Relaxed structures: Pd2Zn3

In Pd2Zn3, every Pd atom was replaced by Cu, Ag or Au. Each began in the structure of Pd2Zn3, and the atoms and the lattice relaxed within its symmetry.

Pd2Zn3 (R-3m), relaxed in r2SCAN+D3(BJ):
{"group": "R-3m", "cell": {"a": 4.171, "c": 13.69}, "sites": [["Pd", "6c", 0, 0, 0.3977], ["Zn", "3a", 0, 0, 0], ["Zn", "6c", 0, 0, 0.2004]]}

Cu2Zn3 (R-3m), unstable to distortion according to a learned potential, relaxed in PBEsol:
{"group": "R-3m", "cell": {"a": 4.133, "c": 12.762}, "sites": [["Cu", "6c", 0, 0, 0.4016], ["Zn", "3a", 0, 0, 0], ["Zn", "6c", 0, 0, 0.2055]]}

Cu2Zn3 (R-3m), unstable to distortion according to a learned potential, relaxed in r2SCAN+D3(BJ):
{"group": "R-3m", "cell": {"a": 4.116, "c": 12.701}, "sites": [["Cu", "6c", 0, 0, 0.4016], ["Zn", "3a", 0, 0, 0], ["Zn", "6c", 0, 0, 0.2052]]}

Cu2Zn3 (R-3m), unstable to distortion according to a learned potential, relaxed in HSE06:
{"group": "R-3m", "cell": {"a": 4.218, "c": 12.957}, "sites": [["Cu", "6c", 0, 0, 0.402], ["Zn", "3a", 0, 0, 0], ["Zn", "6c", 0, 0, 0.2061]]}

Ag2Zn3 (R-3m), unstable to distortion according to a learned potential, relaxed in PBEsol:
{"group": "R-3m", "cell": {"a": 4.377, "c": 13.507}, "sites": [["Ag", "6c", 0, 0, 0.3971], ["Zn", "3a", 0, 0, 0], ["Zn", "6c", 0, 0, 0.1962]]}

Ag2Zn3 (R-3m), unstable to distortion according to a learned potential, relaxed in r2SCAN+D3(BJ):
{"group": "R-3m", "cell": {"a": 4.375, "c": 13.472}, "sites": [["Ag", "6c", 0, 0, 0.3969], ["Zn", "3a", 0, 0, 0], ["Zn", "6c", 0, 0, 0.1953]]}

Ag2Zn3 (R-3m), unstable to distortion according to a learned potential, relaxed in HSE06:
{"group": "R-3m", "cell": {"a": 4.462, "c": 13.726}, "sites": [["Ag", "6c", 0, 0, 0.3976], ["Zn", "3a", 0, 0, 0], ["Zn", "6c", 0, 0, 0.1972]]}

Au2Zn3 (R-3m), unstable to distortion according to a learned potential, relaxed in r2SCAN:
{"group": "R-3m", "cell": {"a": 4.403, "c": 13.793}, "sites": [["Au", "6c", 0, 0, 0.399], ["Zn", "3a", 0, 0, 0], ["Zn", "6c", 0, 0, 0.2021]]}

Au2Zn3 (R-3m), unstable to distortion according to a learned potential, relaxed in PBEsol:
{"group": "R-3m", "cell": {"a": 4.38, "c": 13.689}, "sites": [["Au", "6c", 0, 0, 0.3987], ["Zn", "3a", 0, 0, 0], ["Zn", "6c", 0, 0, 0.2013]]}

Au2Zn3 (R-3m), unstable to distortion according to a learned potential, relaxed in r2SCAN+D3(BJ):
{"group": "R-3m", "cell": {"a": 4.373, "c": 13.684}, "sites": [["Au", "6c", 0, 0, 0.3987], ["Zn", "3a", 0, 0, 0], ["Zn", "6c", 0, 0, 0.201]]}

Au2Zn3 (R-3m), unstable to distortion according to a learned potential, relaxed in HSE06:
{"group": "R-3m", "cell": {"a": 4.447, "c": 13.835}, "sites": [["Au", "6c", 0, 0, 0.3993], ["Zn", "3a", 0, 0, 0], ["Zn", "6c", 0, 0, 0.2038]]}

Au2Zn3 (R-3m), held on the lattice of Pd2Zn3, relaxed in r2SCAN:
{"group": "R-3m", "cell": {"a": 4.196, "c": 13.811}, "sites": [["Au", "6c", 0, 0, 0.3992], ["Zn", "3a", 0, 0, 0], ["Zn", "6c", 0, 0, 0.1973]]}

Au2Zn3 (R-3m), held on the lattice of Pd2Zn3, relaxed in PBEsol:
{"group": "R-3m", "cell": {"a": 4.18, "c": 13.701}, "sites": [["Au", "6c", 0, 0, 0.399], ["Zn", "3a", 0, 0, 0], ["Zn", "6c", 0, 0, 0.1969]]}

Au2Zn3 (R-3m), held on the lattice of Pd2Zn3, relaxed in r2SCAN+D3(BJ):
{"group": "R-3m", "cell": {"a": 4.171, "c": 13.691}, "sites": [["Au", "6c", 0, 0, 0.3991], ["Zn", "3a", 0, 0, 0], ["Zn", "6c", 0, 0, 0.1967]]}

Au2Zn3 (R-3m), held on the lattice of Pd2Zn3, relaxed in HSE06:
{"group": "R-3m", "cell": {"a": 4.224, "c": 13.99}, "sites": [["Au", "6c", 0, 0, 0.3997], ["Zn", "3a", 0, 0, 0], ["Zn", "6c", 0, 0, 0.1993]]}
